Relaxed structures: Ti2VTa2C5

Biaxial strain was applied to Ti2VTa2C5 in the (0001) plane. Positive strain is tensile. Indices refer to the conventional cell of the ordered crystal (R-3m). The atoms and the rest of the lattice relaxed, so that the only stress is the imposed one.

Ti2VTa2C5 (R-3m), -1.5% biaxial strain in the (0001) plane, relaxed in PBE (VASP):
{"group": "R-3m", "cell": {"a": 3.045, "c": 38.022}, "sites": [["C", "3a", 0, 0, 0], ["C", "6c", 0, 0, 0.1975], ["C", "6c", 0, 0, 0.4029], ["Ta", "6c", 0, 0, 0.2985], ["Ti", "6c", 0, 0, 0.1033], ["V", "3b", 0, 0, 0.5]]}

Ti2VTa2C5 (R-3m), +1.5% biaxial strain in the (0001) plane, relaxed in PBE (VASP):
{"group": "R-3m", "cell": {"a": 3.138, "c": 37.311}, "sites": [["C", "3a", 0, 0, 0], ["C", "6c", 0, 0, 0.1976], ["C", "6c", 0, 0, 0.4025], ["Ta", "6c", 0, 0, 0.2983], ["Ti", "6c", 0, 0, 0.1035], ["V", "3b", 0, 0, 0.5]]}

Ti2VTa2C5 (R-3m), +3% biaxial strain in the (0001) plane, relaxed in PBE (VASP):
{"group": "R-3m", "cell": {"a": 3.184, "c": 36.954}, "sites": [["C", "3a", 0, 0, 0], ["C", "6c", 0, 0, 0.1976], ["C", "6c", 0, 0, 0.4023], ["Ta", "6c", 0, 0, 0.2982], ["Ti", "6c", 0, 0, 0.1037], ["V", "3b", 0, 0, 0.5]]}

Ti2VTa2C5 (R-3m), +3% biaxial strain in the (0001) plane, other dimensions held, relaxed in PBE (VASP):
{"group": "R-3m", "cell": {"a": 3.184, "c": 37.664}, "sites": [["C", "3a", 0, 0, 0], ["C", "6c", 0, 0, 0.1977], ["C", "6c", 0, 0, 0.4021], ["Ta", "6c", 0, 0, 0.2984], ["Ti", "6c", 0, 0, 0.1035], ["V", "3b", 0, 0, 0.5]]}
